Relaxed structures from a DFT study of ZnO (P63mc) with Ti on 2.08% of the Zn sites (8.8×10²⁰ cm⁻³); periodic array of neutral dopants, at the undoped r2SCAN lattice

They can include metastable forms, forms that only their symmetry keeps from distorting, and reference structures, such as a clean host or a free molecule. Many lattices were held, and may come from another functional.

A doped cell (48 O, 1 Ti and 47 Zn atoms), relaxed in r2SCAN on the undoped crystal's lattice:
96
Lattice="0 0 -10.4233 -9.7064 -5.604 0 -9.7064 5.604 0" pbc="T T T"
Zn -12.996 -3.688 -10.403
Zn -9.652 -3.689 -10.403
Zn -17.727 -0.911 -10.403
Zn -4.922 -0.911 -10.403
Zn -12.956 1.797 -10.403
Zn -9.693 1.797 -10.403
O -1.618 -0.934 -8.585
O -6.471 -3.736 -8.455
O -14.56 -0.934 -8.465
O -11.324 -0.933 -8.455
O -8.089 -0.934 -8.465
O -6.471 1.868 -8.455
O -9.713 -3.75 -8.449
O -4.838 -0.933 -8.449
O -12.933 1.881 -8.449
O -9.715 1.881 -8.449
O -3.229 1.854 -8.449
O -8.104 4.671 -8.449
Zn -8.078 -4.664 -7.8
Zn -11.324 -4.607 -7.763
Zn -16.169 -1.869 -7.821
Zn -12.945 -1.86 -7.821
Zn -9.703 -1.86 -7.821
Zn -6.479 -1.869 -7.821
Zn -3.29 -1.899 -7.763
Zn -14.565 0.927 -7.821
Zn -11.324 0.921 -7.8
Zn -8.083 0.927 -7.821
Zn -4.864 0.94 -7.8
Zn -9.652 3.705 -7.763
O -8.09 -4.671 -5.832
O -12.942 -1.874 -5.849
O -9.706 -1.874 -5.849
O -6.466 -1.865 -5.849
O -3.224 -1.861 -5.82
O -14.555 0.936 -5.849
O -11.324 0.936 -5.832
O -8.094 0.936 -5.849
O -4.852 0.933 -5.832
O -1.618 0.92 -5.82
O -9.718 3.743 -5.82
O -6.476 3.739 -5.849
Zn -12.954 -3.727 -5.206
Zn -9.695 -3.727 -5.206
Zn -6.464 -3.732 -5.224
Zn -17.782 -0.928 -5.206
Zn -14.56 -0.934 -5.226
Zn -11.324 -0.942 -5.224
Zn -8.089 -0.934 -5.226
Zn -4.867 -0.928 -5.206
Zn -1.618 -0.934 -5.17
Zn -12.944 1.853 -5.206
Zn -9.705 1.853 -5.206
Zn -6.477 1.872 -5.224
O -12.941 -3.735 -3.218
O -9.707 -3.735 -3.218
O -6.471 -3.736 -3.246
O -14.56 -0.934 -3.247
O -11.324 -0.934 -3.246
O -8.089 -0.934 -3.247
O -4.854 -0.935 -3.218
O -1.618 -0.934 -3.167
O -12.944 1.868 -3.218
O -9.705 1.868 -3.218
O -6.471 1.868 -3.246
O -8.088 4.669 -3.218
Zn -11.324 -4.641 -2.669
Zn -3.261 -1.883 -2.669
Zn -9.681 3.721 -2.669
Zn -8.077 -4.663 -2.62
Zn -12.943 -1.852 -2.624
Zn -9.706 -1.852 -2.624
Zn -6.485 -1.875 -2.624
Zn -14.573 0.926 -2.624
Zn -11.324 0.921 -2.62
Zn -8.076 0.926 -2.624
Zn -4.865 0.941 -2.62
Zn -6.457 3.729 -2.624
O -8.105 -4.68 -0.636
O -12.932 -1.87 -0.641
O -9.716 -1.87 -0.641
O -6.465 -1.876 -0.641
O -3.136 -1.81 -0.578
O -1.618 0.819 -0.578
O -14.563 0.943 -0.641
O -8.085 0.943 -0.641
O -4.836 0.924 -0.636
O -11.324 0.953 -0.636
O -6.477 3.728 -0.641
O -9.806 3.794 -0.578
Zn -6.478 -3.74 -0.003
Zn -14.56 -0.934 -0.015
Zn -11.324 -0.926 -0.003
Zn -8.089 -0.934 -0.015
Ti -1.618 -0.934 -0.005
Zn -6.464 1.864 -0.003
